Relaxed structures from a DFT study of C on S's site in CdS (P63mc)

They can include metastable forms and reference structures, such as a clean host or a free molecule. Learned potentials proposed many of the starting structures, and made any amorphous part.

A periodic cell (CCd24S23, charge -2), relaxed in r2SCAN+rVV10:
48
Lattice="8.2872 0 -6.7361 -4.1436 7.1769 -6.7361 4.1436 7.1769 6.7361" pbc="T T T"
Cd 5.896 8.559 -10.209
Cd 4.162 4.831 -10.137
S 4.146 4.769 -7.578
S 6.205 8.346 -7.587
S 2.046 8.374 -7.599
Cd 2.074 5.999 -6.766
Cd 4.128 9.552 -6.764
Cd 8.25 9.558 -6.762
Cd -2.092 6.019 -6.728
Cd 6.241 5.968 -6.721
Cd -0.03 9.525 -6.726
Cd 8.285 2.405 -6.332
S 4.18 2.361 -4.194
C 8.289 2.396 -4.192
S -2.051 6.038 -4.194
S 2.097 5.973 -4.213
S 6.276 5.955 -4.182
S -0.032 9.54 -4.184
S 4.154 9.569 -4.197
S 8.305 9.59 -4.21
S 6.216 13.205 -4.183
Cd 6.541 1.385 -3.496
Cd 8.318 4.413 -3.477
Cd 2.096 1.211 -3.363
Cd -0.007 4.805 -3.375
Cd 4.191 4.76 -3.402
Cd 6.24 8.346 -3.399
Cd 2.057 8.38 -3.395
Cd 4.166 11.981 -3.394
S -0.013 4.727 -0.851
S 8.289 4.777 -0.857
S 2.01 1.22 -0.842
S 4.125 4.767 -0.842
S 2.058 8.356 -0.842
S 6.216 8.362 -0.844
S 10.401 8.388 -0.835
S -0.012 11.965 -0.845
S 4.125 11.961 -0.84
Cd 2.028 5.944 0.007
Cd 6.222 5.945 -0.023
Cd 10.33 5.999 0.01
Cd 8.319 9.539 0.008
Cd 4.135 9.559 -0.018
S 2.033 5.981 2.54
S 6.205 5.981 2.528
S 4.151 9.577 2.514
Cd 4.108 4.769 3.329
Cd 2.086 8.36 3.379

A periodic cell (CCd24S23, atomic moments summing to 1.2 μB), relaxed in r2SCAN+rVV10:
48
Lattice="8.2872 0 -6.7361 -4.1436 7.1769 -6.7361 4.1436 7.1769 6.7361" pbc="T T T"
Cd 6.018 8.437 -10.363
S 6.173 8.377 -7.742
S 4.139 4.775 -7.595
S 2.125 8.388 -7.603
Cd 2.08 5.987 -6.758
Cd 6.214 6.006 -6.798
Cd 8.233 9.537 -6.793
Cd 4.168 2.389 -6.733
Cd 4.187 9.575 -6.7
Cd 8.382 2.273 -6.479
S 4.19 2.422 -4.189
C 8.31 2.445 -4.186
S -2.048 5.961 -4.187
S 2.026 5.993 -4.208
S 6.214 6.006 -4.245
S -0.046 9.571 -4.229
S 4.145 9.6 -4.169
S 8.3 9.558 -4.233
S 6.26 13.3 -4.203
Cd 2.106 1.2 -3.368
Cd 6.389 1.407 -3.406
Cd 8.136 4.531 -3.409
Cd 4.131 4.842 -3.399
Cd 2.038 8.392 -3.369
Cd 6.232 8.378 -3.357
Cd 4.195 12.029 -3.39
Cd 8.273 11.961 -3.409
Cd 0.003 4.739 -3.293
Cd 10.357 8.324 -3.349
S 8.282 4.777 -0.852
S 4.162 11.943 -0.85
S 2.108 1.162 -0.825
S 4.121 4.799 -0.849
S 2.055 8.346 -0.826
S 6.231 8.369 -0.818
S 10.429 8.403 -0.786
S -0.005 11.951 -0.838
S -0.008 4.666 -0.735
Cd 4.183 2.396 -0.039
Cd 2.037 5.956 0.045
Cd 6.209 5.963 -0.01
Cd 10.347 5.983 -0.018
Cd 4.137 9.551 -0.006
Cd 2.089 13.11 0.006
S 6.212 5.981 2.536
S 4.147 9.538 2.541
S 1.959 5.9 2.59
Cd 4.114 4.791 3.348

A periodic cell (CCd24S23, charge +2), relaxed in r2SCAN+rVV10:
48
Lattice="8.2872 0 -6.7361 -4.1436 7.1769 -6.7361 4.1436 7.1769 6.7361" pbc="T T T"
Cd 4.207 4.711 -10.026
S 2.148 8.373 -8.01
S 4.222 4.809 -7.517
S 6.298 8.446 -7.537
Cd 2.106 6.099 -6.904
Cd 4.075 9.443 -6.86
Cd -2.065 6.013 -6.702
Cd 6.283 6.026 -6.743
Cd 3.732 2.592 -6.528
Cd 6.137 12.657 -6.493
C 6.948 1.623 -5.994
S 2.119 6.083 -4.343
S 0.103 9.62 -4.337
S 4.155 9.603 -4.336
S -2.069 5.965 -4.171
S 6.179 6.023 -4.222
S 4.054 2.48 -4.082
S 8.378 9.487 -4.069
S 6.206 12.958 -4.047
Cd 6.218 1.14 -3.892
Cd 0.12 4.842 -3.474
Cd 2.159 8.415 -3.388
Cd 6.167 8.451 -3.404
Cd 2.082 1.164 -3.258
Cd 4.094 4.888 -3.313
Cd 0.061 11.915 -3.286
Cd 8.31 5.409 -3.204
Cd -1.489 8.144 -3.196
Cd 4.07 11.884 -3.25
Cd 10.479 8.429 -3.14
S 0.136 5.036 -0.914
S 2.111 8.442 -0.862
S 6.152 8.357 -0.858
S 8.191 4.709 -0.85
S 4.181 4.824 -0.799
S 0.018 11.953 -0.766
S 2.171 1.235 -0.738
S 4.155 11.97 -0.738
S 10.156 8.129 -0.473
Cd 4.354 2.384 -0.181
Cd 0.297 2.736 -0.107
Cd 6.215 6.011 0.1
Cd 2.21 6.113 0.064
Cd 0.104 9.575 0.136
Cd 4.132 9.589 0.097
S 6.23 5.99 2.608
S 2.196 6.054 2.612
S 4.183 9.585 2.646

A periodic cell (CCd24S23, charge +2, atomic moments summing to 1.1 μB), relaxed in r2SCAN+rVV10:
48
Lattice="8.2872 0 -6.7361 -4.1436 7.1769 -6.7361 4.1436 7.1769 6.7361" pbc="T T T"
Cd 4.187 4.762 -10.022
S 2.17 8.378 -7.968
S 4.179 4.828 -7.518
S 6.29 8.409 -7.535
Cd 2.087 6.098 -6.851
Cd 0.225 9.566 -6.897
Cd 4.105 9.477 -6.841
Cd 3.841 2.521 -6.653
Cd -2.044 5.961 -6.691
Cd 6.253 5.991 -6.731
Cd 8.351 9.562 -6.58
Cd 6.199 12.834 -6.624
C 6.93 1.629 -5.965
S 2.097 6.091 -4.294
S 0.101 9.625 -4.327
S 4.151 9.621 -4.319
S 4.05 2.49 -4.152
S -2.049 5.95 -4.161
S 6.174 6.03 -4.212
S 6.232 13.03 -4.135
S 8.334 9.522 -4.049
Cd 6.182 1.179 -3.823
Cd 0.116 4.83 -3.404
Cd 2.16 8.435 -3.359
Cd 6.14 8.441 -3.371
Cd 2.105 1.166 -3.285
Cd 4.095 4.874 -3.328
Cd 0.084 11.926 -3.285
Cd 4.125 11.93 -3.29
Cd 8.291 5.389 -3.185
Cd -1.484 8.138 -3.195
S 2.223 1.174 -0.754
S 8.211 4.736 -0.823
S 4.156 4.811 -0.808
S 0.098 4.934 -0.838
S 2.084 8.432 -0.828
S 6.107 8.351 -0.841
S 0.048 11.923 -0.773
S 4.174 11.961 -0.771
S 10.111 8.226 -0.511
Cd 0.389 2.631 -0.054
Cd 6.192 6.003 0.084
Cd 2.174 6.087 0.054
Cd 4.117 9.597 0.104
S 2.181 6.021 2.613
S 6.242 5.99 2.594
S 4.19 9.585 2.658
Cd 2.157 8.418 3.462

A periodic cell (CCd24S23, charge +4), relaxed in r2SCAN+rVV10:
48
Lattice="8.2872 0 -6.7361 -4.1436 7.1769 -6.7361 4.1436 7.1769 6.7361" pbc="T T T"
Cd 4.099 4.802 -9.978
C 4.724 9.92 -9.69
S 5.7 8.957 -9.004
S 2.162 8.303 -7.638
S 4.07 4.816 -7.5
Cd 6.221 13.164 -6.683
Cd 2.004 5.975 -6.627
Cd 6.226 5.388 -6.546
Cd 3.642 9.892 -6.478
Cd -1.306 7.912 -4.706
S -2.123 5.688 -4.401
S 0.288 9.676 -4.387
S 4.116 2.508 -4.186
S 6.199 5.97 -4.171
S 4.228 9.507 -4.157
S 6.237 13.115 -4.187
S 2.004 6.033 -4.14
S 8.318 9.586 -4.067
Cd 2.146 1.152 -3.361
Cd 0.006 4.703 -3.446
Cd 5.829 1.001 -3.331
Cd 4.078 4.892 -3.311
Cd 6.28 8.346 -3.338
Cd 10.328 8.298 -3.261
Cd 2.166 8.38 -3.265
Cd 4.197 11.874 -3.32
Cd 8.197 4.873 -3.241
S 0.047 4.802 -0.883
S -0.19 11.83 -0.94
S 4.141 4.917 -0.812
S 2.09 8.345 -0.77
S 6.199 8.394 -0.832
S 4.187 11.879 -0.806
S 2.209 1.092 -0.676
Cd 0.078 2.339 -0.652
S 8.214 4.918 -0.718
S 10.339 8.38 -0.712
Cd 1.976 12.885 -0.29
Cd 4.322 2.539 -0.245
Cd 8.219 9.573 0
Cd 2.056 5.981 0.087
Cd 6.148 6.111 0.146
Cd 4.177 9.521 0.11
Cd 0.428 9.789 0.276
S 1.978 5.94 2.587
S 6.262 5.937 2.659
S 4.155 9.443 2.668
Cd 4.092 4.827 3.28

A periodic cell (CCd24S23, charge -1, atomic moments summing to 0.6 μB), relaxed in r2SCAN+rVV10:
48
Lattice="8.2872 0 -6.7361 -4.1436 7.1769 -6.7361 4.1436 7.1769 6.7361" pbc="T T T"
Cd 5.855 8.379 -10.288
Cd 2.427 8.552 -10.037
S 6.176 8.377 -7.664
S 4.14 4.758 -7.594
S 2.079 8.379 -7.509
Cd 6.206 6.005 -6.778
Cd 8.242 9.547 -6.788
Cd 4.216 2.372 -6.7
Cd 2.084 5.969 -6.742
Cd -0.021 9.557 -6.72
Cd 4.167 9.601 -6.714
Cd 8.403 2.422 -6.405
S 4.268 2.361 -4.163
C 8.281 2.421 -4.216
S -2.066 5.942 -4.218
S 2.072 5.98 -4.199
S 6.196 6.011 -4.226
S -0.125 9.53 -4.182
S 8.309 9.546 -4.228
S 4.135 9.596 -4.169
S 6.233 13.258 -4.192
Cd 8.154 4.5 -3.553
Cd 2.146 1.201 -3.389
Cd 0.007 4.756 -3.355
Cd 4.152 4.771 -3.385
Cd 2.007 8.398 -3.404
Cd 6.228 8.384 -3.358
Cd 8.258 11.949 -3.418
Cd 4.18 12.019 -3.387
S 2.061 1.196 -0.855
S 8.297 4.783 -0.912
S 2.066 8.37 -0.851
S -0.013 4.757 -0.831
S 4.128 4.785 -0.83
S 6.256 8.37 -0.815
S 10.467 8.422 -0.791
S -0.022 11.959 -0.848
S 4.146 11.957 -0.841
Cd 6.241 5.943 -0.025
Cd 2.038 5.976 0.018
Cd 10.33 6.01 -0.01
Cd 4.152 9.553 -0.023
Cd 2.06 13.157 -0.022
S 6.197 5.968 2.526
S 4.173 9.539 2.519
S 1.987 5.948 2.557
Cd 4.088 4.765 3.332
Cd 2.101 8.339 3.402

A periodic cell (CCd24S23, charge +1, atomic moments summing to 0.6 μB), relaxed in r2SCAN+rVV10:
48
Lattice="8.2872 0 -6.7361 -4.1436 7.1769 -6.7361 4.1436 7.1769 6.7361" pbc="T T T"
Cd 4.167 4.811 -10.156
Cd 2.534 8.592 -9.999
C 4.717 9.287 -9.857
S 5.566 8.765 -8.423
S 4.07 4.784 -7.608
S 2.004 8.373 -7.507
Cd 4.096 2.415 -6.655
Cd 2.017 6.009 -6.718
Cd 6.129 5.705 -6.627
Cd 4.035 9.637 -6.613
Cd 6.139 13.181 -6.61
Cd -2.18 8.398 -4.546
S -2.039 5.86 -4.372
S 8.26 9.554 -4.271
S 6.402 5.879 -4.157
S 2.165 5.96 -4.191
S 0.087 9.549 -4.218
S 4.405 2.38 -4.133
S 4.239 9.546 -4.127
S 6.294 13.338 -4.107
Cd 0.043 4.802 -3.507
Cd 2.305 1.203 -3.352
Cd 4.234 4.789 -3.354
Cd 10.29 8.251 -3.418
Cd 2.125 8.36 -3.371
Cd 4.267 11.986 -3.393
Cd 6.274 8.282 -3.324
Cd 8.305 4.325 -3.169
S -0.038 4.876 -0.919
S -0.151 12.005 -0.897
S 4.097 4.915 -0.822
S 2.018 8.358 -0.811
S 6.191 8.413 -0.784
S 10.28 8.374 -0.844
S 4.174 11.873 -0.843
S 2.139 1.195 -0.716
Cd -0.02 2.401 -0.683
S 8.186 4.885 -0.667
Cd 2.049 13.003 -0.186
Cd 4.25 2.569 -0.004
Cd 0.057 9.691 -0.049
Cd 2.006 5.988 0.093
Cd 6.142 6.066 0.144
Cd 4.11 9.528 0.108
S 1.917 5.833 2.593
S 6.232 5.968 2.677
S 4.207 9.465 2.684
Cd 4.081 4.753 3.294

A periodic cell (CCd24S23, charge +1, atomic moments summing to 1.7 μB), relaxed in r2SCAN+rVV10:
48
Lattice="8.2872 0 -6.7361 -4.1436 7.1769 -6.7361 4.1436 7.1769 6.7361" pbc="T T T"
Cd 6.172 8.416 -10.154
S 4.122 4.764 -7.585
S 2.111 8.377 -7.624
S 6.169 8.405 -7.624
Cd 2.07 5.981 -6.752
Cd 6.181 6 -6.81
Cd 8.28 2.383 -6.681
Cd 8.266 9.56 -6.746
Cd 4.132 9.564 -6.644
S 6.231 5.938 -4.258
S -0.045 9.593 -4.251
S 4.19 2.403 -4.181
C 8.284 2.38 -4.218
S -2.098 6.007 -4.171
S 2.035 6.004 -4.212
S 8.294 9.524 -4.207
S 6.257 13.193 -4.247
S 4.141 9.578 -4.141
Cd 6.283 1.222 -3.418
Cd 8.289 4.74 -3.424
Cd 4.115 4.825 -3.399
Cd 6.223 8.331 -3.364
Cd 2.025 8.387 -3.36
Cd 8.275 11.909 -3.383
Cd 0.072 11.975 -3.38
Cd 4.183 12.001 -3.354
Cd 2.084 1.213 -3.339
Cd -0.012 4.776 -3.341
S 8.277 4.731 -0.894
S 4.139 4.797 -0.862
S 2.056 1.194 -0.775
S -0.001 4.763 -0.776
S 2.053 8.371 -0.829
S 6.204 8.358 -0.833
S 10.361 8.376 -0.78
S 0.015 11.946 -0.846
S 4.143 11.958 -0.824
Cd 4.176 2.401 -0.066
Cd 10.349 5.937 -0.062
Cd 2.088 5.991 0.002
Cd 6.219 5.965 -0.027
Cd 4.132 9.559 -0.002
Cd 8.25 9.562 0.008
Cd 2.076 13.126 0.02
S 2.086 5.933 2.548
S 6.263 6.009 2.517
S 4.147 9.565 2.548
Cd 2.087 8.349 3.391

A periodic cell (CCd24S23, charge +3, atomic moments summing to 0.6 μB), relaxed in r2SCAN+rVV10:
48
Lattice="8.2872 0 -6.7361 -4.1436 7.1769 -6.7361 4.1436 7.1769 6.7361" pbc="T T T"
Cd 4.2 4.793 -10.06
Cd 1.724 8.149 -10.035
C 5.073 9.517 -9.794
S 5.499 8.781 -8.455
S 4.085 4.833 -7.559
S 2.105 8.336 -7.599
Cd 2.008 5.982 -6.66
Cd 6.185 13.155 -6.711
Cd 3.814 9.855 -6.554
Cd 6.196 5.501 -6.545
Cd -1.935 8.354 -4.586
S -2.099 5.894 -4.386
S 0.19 9.617 -4.317
S 4.154 2.477 -4.196
S 2.129 5.969 -4.168
S 4.221 9.454 -4.172
S 6.273 13.097 -4.205
S 6.399 5.827 -4.121
S 8.269 9.56 -4.147
Cd 0.001 4.842 -3.508
Cd 2.12 1.222 -3.346
Cd 8.405 4.508 -3.255
Cd 4.206 4.853 -3.297
Cd 6.277 8.243 -3.344
Cd 2.107 8.33 -3.32
Cd 10.271 8.257 -3.319
Cd 4.228 11.838 -3.345
S 0.011 4.904 -0.932
S -0.142 11.913 -0.938
Cd -0.004 2.441 -0.754
S 4.153 4.904 -0.794
S 8.184 4.936 -0.765
S 2.078 8.352 -0.798
S 6.169 8.425 -0.826
S 10.308 8.387 -0.757
S 4.167 11.898 -0.819
S 2.134 1.194 -0.661
Cd 2.009 12.987 -0.22
Cd 4.301 2.534 -0.121
Cd 8.21 9.598 -0.011
Cd 2.061 5.986 0.076
Cd 4.139 9.55 0.127
Cd 6.157 6.123 0.153
Cd 0.345 9.781 0.168
S 2.03 5.889 2.576
S 6.319 5.993 2.669
S 4.106 9.52 2.695
Cd 4.181 4.798 3.262

A periodic cell (CCd24S23, charge +3, atomic moments summing to 0.6 μB), relaxed in r2SCAN+rVV10:
48
Lattice="8.2872 0 -6.7361 -4.1436 7.1769 -6.7361 4.1436 7.1769 6.7361" pbc="T T T"
Cd 4.238 4.761 -9.997
S 2.133 8.39 -7.971
S 4.195 4.868 -7.504
S 6.283 8.447 -7.532
Cd 0.203 9.578 -6.873
Cd 2.085 6.133 -6.84
Cd 4.073 9.462 -6.848
Cd -2.022 5.95 -6.665
Cd 6.257 6.05 -6.707
Cd 3.611 2.699 -6.521
Cd 6.201 12.525 -6.505
C 6.832 1.558 -6.093
S 2.114 6.093 -4.29
S 0.124 9.624 -4.316
S 4.164 9.627 -4.327
S 6.192 6.031 -4.198
S 4.061 2.521 -4.098
S -2.042 5.976 -4.148
S 8.329 9.55 -4.081
S 6.253 13.01 -4.091
Cd 6.101 1.123 -3.811
Cd 0.119 4.859 -3.409
Cd 2.18 8.437 -3.36
Cd 6.152 8.447 -3.395
Cd 4.109 4.928 -3.284
Cd 0.111 11.923 -3.299
Cd 4.117 11.91 -3.259
Cd 2.112 1.16 -3.235
Cd 8.308 5.404 -3.173
Cd -1.474 8.163 -3.183
S 6.166 8.345 -0.859
S 8.202 4.738 -0.817
S 4.184 4.82 -0.783
S 0.069 4.939 -0.837
S 2.107 8.406 -0.825
S 0.072 11.936 -0.786
S 4.19 11.963 -0.753
S 2.19 1.178 -0.708
S 10.095 8.157 -0.573
Cd 0.34 2.638 -0.12
Cd 2.172 6.052 0.035
Cd 6.205 6.016 0.122
Cd 0.09 9.56 0.116
Cd 4.141 9.584 0.063
S 2.192 5.978 2.594
S 6.269 6.006 2.619
S 4.258 9.617 2.626
Cd 2.184 8.418 3.154

A periodic cell (CCd24S23, charge +3, atomic moments summing to 0.6 μB), relaxed in r2SCAN+rVV10:
48
Lattice="8.2872 0 -6.7361 -4.1436 7.1769 -6.7361 4.1436 7.1769 6.7361" pbc="T T T"
Cd 4.083 4.843 -10.019
C 4.159 9.617 -10.023
S 5.352 8.924 -9.216
S 2.082 8.305 -7.632
S 4.064 4.795 -7.52
Cd 4.067 2.397 -6.677
Cd 6.206 5.429 -6.556
Cd 2.011 5.991 -6.638
Cd 6.182 13.142 -6.627
Cd 3.637 9.817 -6.473
Cd -1.384 7.986 -4.51
S -2.069 5.683 -4.367
S 0.31 9.686 -4.366
S 6.247 5.967 -4.166
S 4.193 2.455 -4.143
S 2.048 6.041 -4.136
S 4.261 9.584 -4.122
S 8.321 9.607 -4.091
S 6.243 13.262 -4.136
Cd 6.323 1.318 -3.458
Cd 0.063 4.686 -3.437
Cd 2.226 1.138 -3.295
Cd 8.241 4.715 -3.27
Cd 4.122 4.856 -3.347
Cd 6.293 8.34 -3.337
Cd 10.328 8.293 -3.294
Cd 2.211 8.398 -3.259
Cd 4.23 11.983 -3.3
S 0.045 4.796 -0.867
S -0.152 11.907 -0.895
S 4.161 4.919 -0.83
S 2.088 8.337 -0.755
S 6.213 8.375 -0.822
S 4.198 11.857 -0.783
S 8.239 4.847 -0.734
S 10.296 8.353 -0.739
S 2.167 1.121 -0.624
Cd 0.017 2.329 -0.622
Cd 4.281 2.537 -0.22
Cd 2.027 12.929 -0.226
Cd 2.079 5.959 0.097
Cd 6.207 6.07 0.131
Cd 4.189 9.495 0.131
Cd 0.405 9.806 0.235
S 1.973 5.921 2.593
S 6.25 5.944 2.657
S 4.205 9.418 2.693
Cd 4.087 4.822 3.321

A periodic cell (CCd24S23, charge +2), relaxed in r2SCAN+rVV10:
48
Lattice="8.2872 0 -6.7361 -4.1436 7.1769 -6.7361 4.1436 7.1769 6.7361" pbc="T T T"
Cd 4.115 4.841 -10.131
Cd 6.177 8.659 -10.13
Cd 1.618 8.068 -9.966
S 4.084 4.755 -7.604
S 2.133 8.358 -7.586
S 6.22 8.432 -7.615
Cd 6.137 6.025 -6.893
Cd 4.1 2.403 -6.702
Cd 2.044 5.949 -6.736
Cd -2.128 6.051 -6.713
Cd 0.049 9.511 -6.712
Cd 4.188 9.548 -6.681
Cd 8.306 2.569 -6.43
C 9.371 3.162 -4.543
S 6.118 6.036 -4.319
S 6.149 13.08 -4.294
S 4.088 2.409 -4.17
S 2.123 5.947 -4.214
S -2.203 6.204 -4.187
S 0.225 9.387 -4.201
S 4.195 9.577 -4.174
S 8.323 9.576 -4.182
Cd -0.09 4.975 -3.551
Cd 1.969 1.281 -3.25
Cd 4.137 4.776 -3.294
Cd 2.242 8.268 -3.269
Cd 6.254 8.404 -3.327
Cd 0.181 11.715 -3.314
Cd 4.056 11.948 -3.348
Cd 7.904 4.86 -3.207
Cd 10.433 9.055 -3.011
S -0.182 4.746 -1.026
S 4.138 4.754 -0.769
S 8.239 4.782 -0.802
S 6.219 8.356 -0.815
S -0.009 11.944 -0.831
S 4.074 11.997 -0.818
S 2.013 1.291 -0.735
S 2.083 8.3 -0.736
S 10.444 8.46 -0.617
Cd 1.909 5.858 -0.284
Cd 10.363 5.986 -0.095
Cd 4.143 9.581 -0.052
Cd 0.02 9.547 0.006
Cd 6.155 6.008 0.087
S 1.905 4.628 2.158
S 4.159 9.681 2.483
S 6.143 6.061 2.605

A periodic cell (CCd24S23, charge +2), relaxed in r2SCAN+rVV10:
48
Lattice="8.2872 0 -6.7361 -4.1436 7.1769 -6.7361 4.1436 7.1769 6.7361" pbc="T T T"
Cd 4.169 4.825 -10.127
C 4.743 9.271 -9.904
S 5.445 8.81 -8.486
S 4.087 4.812 -7.592
S 2.023 8.381 -7.525
Cd 4.108 2.423 -6.708
Cd 2.026 6.011 -6.7
Cd 3.939 9.732 -6.572
Cd 6.188 13.179 -6.614
Cd 6.193 5.473 -6.539
Cd -2.133 8.366 -4.605
S -2.065 5.854 -4.399
S 4.317 2.433 -4.169
S 2.124 5.995 -4.186
S 0.085 9.548 -4.233
S 8.282 9.559 -4.17
S 6.338 5.891 -4.119
S 4.221 9.583 -4.117
S 6.329 13.389 -4.114
Cd 0.019 4.804 -3.533
Cd 2.262 1.194 -3.367
Cd 10.273 8.165 -3.406
Cd 4.294 12.023 -3.377
Cd 6.495 1.463 -3.275
Cd 4.165 4.822 -3.331
Cd 6.246 8.312 -3.319
Cd 2.119 8.378 -3.339
Cd 8.181 4.365 -3.177
Cd -0.018 2.377 -0.867
S -0.002 4.854 -0.947
S -0.138 11.949 -0.91
S 4.127 4.904 -0.809
S 2.103 8.321 -0.787
S 10.284 8.349 -0.848
S 6.214 8.404 -0.795
S 4.197 11.882 -0.839
S 2.137 1.185 -0.703
S 8.211 4.915 -0.689
Cd 2.049 12.992 -0.222
Cd 4.248 2.559 -0.019
Cd 2.028 5.942 0.105
Cd 6.157 6.077 0.145
Cd 4.168 9.535 0.114
Cd 0.375 9.794 0.138
S 1.889 5.74 2.602
S 6.248 5.964 2.673
S 4.168 9.452 2.7
Cd 4.105 4.747 3.28

A periodic cell (CCd48S47, charge -2), relaxed in r2SCAN+rVV10:
96
Lattice="0 0 13.4722 12.4308 7.1769 0 0 14.3539 0" pbc="T T T"
Cd 4.081 2.367 0.037
Cd 2.018 5.945 0.032
Cd 6.203 5.975 0.012
Cd 10.362 6.041 0.036
Cd 8.338 9.545 0.032
Cd 4.14 9.569 0.015
Cd 10.404 13.121 0.037
Cd 2.061 13.218 0.033
Cd 6.219 13.155 0.014
Cd 8.282 16.746 0.015
Cd 12.426 16.754 0.013
Cd 12.425 9.574 0.401
C 0.005 2.399 2.543
S 6.193 5.968 2.549
S 2.023 5.981 2.558
S 10.342 6.034 2.561
S 8.317 9.531 2.557
S -0.001 9.601 2.55
S 4.146 9.571 2.552
S 6.243 13.147 2.551
S 2.099 13.204 2.558
S 10.416 13.156 2.561
S 4.114 16.707 2.562
S 8.288 16.751 2.552
Cd 1.751 1.379 3.246
Cd 10.68 8.567 3.239
Cd 0.011 4.419 3.252
Cd 4.091 4.758 3.325
Cd 8.348 11.933 3.324
Cd 0.004 12.029 3.325
Cd 8.303 4.807 3.356
Cd 2.063 8.359 3.357
Cd 6.239 8.376 3.356
Cd 4.138 11.981 3.357
Cd 10.368 15.534 3.357
Cd 6.195 15.556 3.357
S 4.14 4.783 5.89
S 2.069 8.374 5.912
S 6.208 8.37 5.911
S 10.343 8.371 5.859
S 4.142 11.958 5.912
S 8.281 11.962 5.889
S 12.428 11.969 5.868
S 2.072 15.537 5.865
S 6.212 15.552 5.912
S 10.352 15.55 5.912
S 8.283 19.134 5.911
S 12.424 19.136 5.89
Cd 4.104 2.38 6.71
Cd 2.047 5.959 6.714
Cd 6.205 5.973 6.73
Cd 10.361 6.014 6.71
Cd 4.14 9.568 6.739
Cd 8.31 9.561 6.712
Cd 12.424 9.565 6.669
Cd 10.377 13.134 6.711
Cd 2.06 13.18 6.715
Cd 6.219 13.156 6.73
Cd 8.283 16.745 6.741
Cd 12.425 16.752 6.73
S 12.425 9.566 9.223
S 4.137 2.392 9.262
S 2.07 5.979 9.265
S 6.208 5.976 9.28
S 10.356 5.98 9.261
S 4.141 9.569 9.287
S 8.282 9.571 9.263
S 2.067 13.154 9.265
S 6.216 13.156 9.281
S 10.353 13.157 9.262
S 8.283 16.745 9.289
S 12.427 16.75 9.28
Cd 2.049 1.204 10.114
Cd 4.13 4.775 10.124
Cd 8.292 4.792 10.12
Cd 2.065 8.362 10.119
Cd 6.223 8.373 10.119
Cd 10.37 8.381 10.115
Cd 12.426 11.939 10.11
Cd 4.134 11.969 10.121
Cd 8.295 11.955 10.124
Cd 10.359 15.538 10.12
Cd 6.198 15.553 10.12
Cd 12.425 19.15 10.124
S 2.016 1.224 12.624
S 10.404 8.401 12.623
S 12.425 11.906 12.62
S 4.129 4.778 12.659
S 8.295 4.792 12.656
S 2.067 8.361 12.656
S 6.223 8.378 12.655
S 4.13 11.969 12.657
S 8.293 11.956 12.659
S 10.355 15.536 12.656
S 6.198 15.558 12.656
S 12.426 19.15 12.659

A periodic cell (CCd48S47, atomic moments summing to 1.2 μB), relaxed in r2SCAN+rVV10:
96
Lattice="0 0 13.4722 12.4308 7.1769 0 0 14.3539 0" pbc="T T T"
Cd 2.063 5.944 0.04
Cd 10.386 6 0.032
Cd 4.176 9.53 0.006
Cd 8.337 9.563 0.001
Cd 10.389 13.111 0.009
Cd 8.335 16.733 0.006
Cd 0.176 2.284 0.25
S 4.127 2.412 2.503
S 6.202 5.988 2.531
S 4.107 9.537 2.544
S 8.29 9.601 2.543
C 12.423 9.573 2.527
S 10.339 13.14 2.548
S 2.053 13.166 2.504
S 6.169 13.191 2.505
S 8.313 16.793 2.546
S 12.426 16.756 2.53
S 1.93 5.855 2.577
S 10.403 6.155 2.569
Cd 1.922 1.285 3.078
Cd 8.34 4.87 3.338
Cd 2.028 8.284 3.343
Cd 6.215 15.589 3.344
Cd 4.106 4.809 3.35
Cd 6.22 8.383 3.369
Cd 10.49 8.641 3.369
Cd 12.253 11.685 3.378
Cd 4.117 11.954 3.351
Cd 8.224 12.002 3.359
Cd 10.368 15.541 3.378
Cd 12.403 19.156 3.351
S 2.02 1.231 5.698
S 4.148 4.801 5.893
S 8.304 4.805 5.883
S 2.071 8.358 5.886
S 6.23 8.387 5.91
S 10.373 8.402 5.897
S 12.417 11.942 5.902
S 4.133 11.969 5.886
S 8.284 11.97 5.905
S 10.362 15.543 5.917
S 6.21 15.566 5.881
S 12.424 19.134 5.893
Cd 4.085 2.378 6.64
Cd 2.058 13.225 6.638
Cd 2.059 5.969 6.728
Cd 6.228 5.985 6.727
Cd 10.371 6.006 6.729
Cd 0.013 9.564 6.734
Cd 4.137 9.569 6.717
Cd 6.208 13.17 6.711
Cd 8.287 16.766 6.71
Cd 0.025 2.382 6.77
Cd 8.302 9.581 6.758
Cd 10.362 13.151 6.763
S 2.082 13.161 9.196
S 4.141 16.736 9.197
S 0.031 2.372 9.294
S 2.05 5.958 9.276
S 6.228 5.968 9.27
S 10.367 6.006 9.276
S 4.149 9.544 9.259
S 0.016 9.562 9.276
S 8.322 9.555 9.302
S 10.394 13.135 9.303
S 6.224 13.156 9.254
S 8.308 16.754 9.257
Cd 4.141 4.767 10.066
Cd 2.08 8.349 10.114
Cd 6.23 8.365 10.099
Cd 0.016 11.97 10.067
Cd 4.139 11.952 10.053
Cd 8.291 11.962 10.098
Cd 2.105 15.527 10.107
Cd 10.367 15.543 10.1
Cd 6.217 15.563 10.055
Cd 8.308 19.142 10.112
Cd 0.016 4.741 10.19
Cd 10.4 8.38 10.181
S 4.148 4.79 12.614
S 6.263 8.361 12.642
S 4.17 11.912 12.599
S 8.299 11.954 12.639
S 2.157 15.498 12.633
S 6.268 15.549 12.6
S 10.388 15.506 12.644
S 12.428 19.123 12.614
S 0.019 4.658 12.732
S 2.09 8.332 12.659
S 10.472 8.413 12.726
S 8.329 19.138 12.658
Cd 2.1 13.087 13.44
Cd 6.217 13.154 13.433
Cd 4.215 16.755 13.441
Cd 6.229 5.962 13.461
Cd 0.017 9.558 13.46
